Relaxed structures: SrNiPdSi

The crystal structure of SrNiPdSi was changed from R3m to P-6m2, P63mc or P-3m1. The composition was held, and the atoms and the lattice relaxed within each structure's symmetry.

SrNiPdSi (R3m), relaxed in SOGGA (VASP):
{"group": "R3m", "cell": {"a": 4.105, "c": 15.819}, "sites": [["Ni", "3a", 0, 0, 0.8052], ["Pd", "3a", 0, 0, 0.1942], ["Si", "3a", 0, 0, 0.4925], ["Sr", "3a", 0, 0, 0.9987]]}

SrNiPdSi (R3m), relaxed in WC (SIESTA):
{"group": "R3m", "cell": {"a": 4.124, "c": 15.782}, "sites": [["Ni", "3a", 0, 0, 0.1951], ["Pd", "3a", 0, 0, 0.8043], ["Si", "3a", 0, 0, 0.5094], ["Sr", "3a", 0, 0, 0.0007]]}

SrNiPdSi (P-6m2), relaxed in PBEsol (GPAW):
{"group": "P-6m2", "cell": {"a": 4.121, "c": 10.569}, "sites": [["Ni", "2g", 0, 0, 0.2905], ["Pd", "2h", "1/3", "2/3", 0.2052], ["Si", "2i", "2/3", "1/3", 0.2596], ["Sr", "1a", 0, 0, 0], ["Sr", "1d", "1/3", "2/3", 0.5]]}

SrNiPdSi (P-6m2), relaxed in SOGGA (VASP):
{"group": "P-6m2", "cell": {"a": 4.106, "c": 10.524}, "sites": [["Ni", "2g", 0, 0, 0.2906], ["Pd", "2h", "1/3", "2/3", 0.2055], ["Si", "2i", "2/3", "1/3", 0.259], ["Sr", "1a", 0, 0, 0], ["Sr", "1d", "1/3", "2/3", 0.5]]}

SrNiPdSi (P-6m2), relaxed in WC (SIESTA):
{"group": "P-6m2", "cell": {"a": 4.126, "c": 10.497}, "sites": [["Ni", "2g", 0, 0, 0.2914], ["Pd", "2h", "1/3", "2/3", 0.2039], ["Si", "2i", "2/3", "1/3", 0.2621], ["Sr", "1a", 0, 0, 0], ["Sr", "1d", "1/3", "2/3", 0.5]]}

SrNiPdSi (P63mc), relaxed in PBEsol (GPAW):
{"group": "P6_3mc", "cell": {"a": 4.12, "c": 10.573}, "sites": [["Ni", "2b", "1/3", "2/3", 0.2926], ["Pd", "2b", "1/3", "2/3", 0.7073], ["Si", "2a", 0, 0, 0.2614], ["Sr", "2b", "1/3", "2/3", 0.0013]]}

SrNiPdSi (P63mc), relaxed in SOGGA (VASP):
{"group": "P6_3mc", "cell": {"a": 4.106, "c": 10.527}, "sites": [["Ni", "2b", "1/3", "2/3", 0.2926], ["Pd", "2b", "1/3", "2/3", 0.7076], ["Si", "2a", 0, 0, 0.2609], ["Sr", "2b", "1/3", "2/3", 0.0014]]}

SrNiPdSi (P63mc), relaxed in WC (SIESTA):
{"group": "P6_3mc", "cell": {"a": 4.124, "c": 10.51}, "sites": [["Ni", "2b", "1/3", "2/3", 0.2932], ["Pd", "2b", "1/3", "2/3", 0.7054], ["Si", "2a", 0, 0, 0.2633], ["Sr", "2b", "1/3", "2/3", 0.0006]]}

SrNiPdSi (P-3m1), relaxed in PBEsol (GPAW):
{"group": "P-3m1", "cell": {"a": 4.11, "c": 10.614}, "sites": [["Ni", "2d", "1/3", "2/3", 0.9702], ["Pd", "2d", "1/3", "2/3", 0.5568], ["Si", "1a", 0, 0, 0], ["Si", "1b", 0, 0, 0.5], ["Sr", "2d", "1/3", "2/3", 0.2425]]}

SrNiPdSi (P-3m1), relaxed in SOGGA (VASP):
{"group": "P-3m1", "cell": {"a": 4.096, "c": 10.564}, "sites": [["Ni", "2d", "1/3", "2/3", 0.9698], ["Pd", "2d", "1/3", "2/3", 0.5563], ["Si", "1a", 0, 0, 0], ["Si", "1b", 0, 0, 0.5], ["Sr", "2d", "1/3", "2/3", 0.2425]]}

SrNiPdSi (P-3m1), relaxed in WC (SIESTA):
{"group": "P-3m1", "cell": {"a": 4.121, "c": 10.52}, "sites": [["Ni", "2d", "1/3", "2/3", 0.9694], ["Pd", "2d", "1/3", "2/3", 0.5576], ["Si", "1a", 0, 0, 0], ["Si", "1b", 0, 0, 0.5], ["Sr", "2d", "1/3", "2/3", 0.2433]]}
